Relaxed structures: Sn4GeSi7

Biaxial strain was applied to Sn4GeSi7 in the (001) plane. Positive strain is tensile. Indices refer to the conventional cell of the ordered crystal (Pm). The atoms and the rest of the lattice relaxed, so that the only stress is the imposed one.

Sn4GeSi7 (Pm), -1% biaxial strain in the (001) plane, relaxed in PBEsol (GPAW):
{"group": "Pm", "cell": {"a": 7.061, "b": 4.084, "c": 10.055, "beta": 90.46}, "sites": [["Ge", "1b", 0.1929, 0.5, 0.9122], ["Si", "1a", 0.0242, 0, 0.4977], ["Si", "1a", 0.3347, 0, 0.5873], ["Si", "1a", 0.3378, 0, 0.8247], ["Si", "1a", 0.6424, 0, 0.9205], ["Si", "1b", 0.1909, 0.5, 0.1522], ["Si", "1b", 0.4746, 0.5, 0.5029], ["Si", "1b", 0.4752, 0.5, 0.2684], ["Sn", "1a", 0.0215, 0, 0.2416], ["Sn", "1a", 0.6431, 0, 0.1767], ["Sn", "1b", 0.8313, 0.5, 0.8459], ["Sn", "1b", 0.8315, 0.5, 0.57]]}

Sn4GeSi7 (Pm), -2% biaxial strain in the (001) plane, relaxed in PBEsol (GPAW):
{"group": "Pm", "cell": {"a": 6.99, "b": 4.043, "c": 10.103, "beta": 90.47}, "sites": [["Ge", "1b", 0.1931, 0.5, 0.9126], ["Si", "1a", 0.0246, 0, 0.4968], ["Si", "1a", 0.335, 0, 0.5879], ["Si", "1a", 0.3375, 0, 0.8241], ["Si", "1a", 0.642, 0, 0.9214], ["Si", "1b", 0.1912, 0.5, 0.1512], ["Si", "1b", 0.4744, 0.5, 0.5025], ["Si", "1b", 0.4749, 0.5, 0.2694], ["Sn", "1a", 0.0217, 0, 0.2424], ["Sn", "1a", 0.6429, 0, 0.1759], ["Sn", "1b", 0.8313, 0.5, 0.845], ["Sn", "1b", 0.8314, 0.5, 0.5707]]}

Sn4GeSi7 (Pm), -3% biaxial strain in the (001) plane, relaxed in PBEsol (GPAW):
{"group": "Pm", "cell": {"a": 6.919, "b": 4.001, "c": 10.158, "beta": 90.49}, "sites": [["Ge", "1b", 0.1933, 0.5, 0.9132], ["Si", "1a", 0.0253, 0, 0.496], ["Si", "1a", 0.3354, 0, 0.5887], ["Si", "1a", 0.3372, 0, 0.8233], ["Si", "1a", 0.6414, 0, 0.9222], ["Si", "1b", 0.1918, 0.5, 0.1502], ["Si", "1b", 0.4739, 0.5, 0.5021], ["Si", "1b", 0.4745, 0.5, 0.2704], ["Sn", "1a", 0.022, 0, 0.2434], ["Sn", "1a", 0.6428, 0, 0.1748], ["Sn", "1b", 0.8312, 0.5, 0.8441], ["Sn", "1b", 0.8313, 0.5, 0.5716]]}

Sn4GeSi7 (Pm), -3% biaxial strain in the (001) plane, other dimensions held, relaxed in PBEsol (GPAW):
{"group": "Pm", "cell": {"a": 6.919, "b": 4.001, "c": 10.008, "beta": 90.44}, "sites": [["Ge", "1b", 0.1937, 0.5, 0.9119], ["Si", "1a", 0.025, 0, 0.4965], ["Si", "1a", 0.3353, 0, 0.5883], ["Si", "1a", 0.3376, 0, 0.8238], ["Si", "1a", 0.6419, 0, 0.9219], ["Si", "1b", 0.1915, 0.5, 0.1501], ["Si", "1b", 0.4737, 0.5, 0.5032], ["Si", "1b", 0.4742, 0.5, 0.2703], ["Sn", "1a", 0.0218, 0, 0.242], ["Sn", "1a", 0.6426, 0, 0.1763], ["Sn", "1b", 0.831, 0.5, 0.5705], ["Sn", "1b", 0.8317, 0.5, 0.845]]}
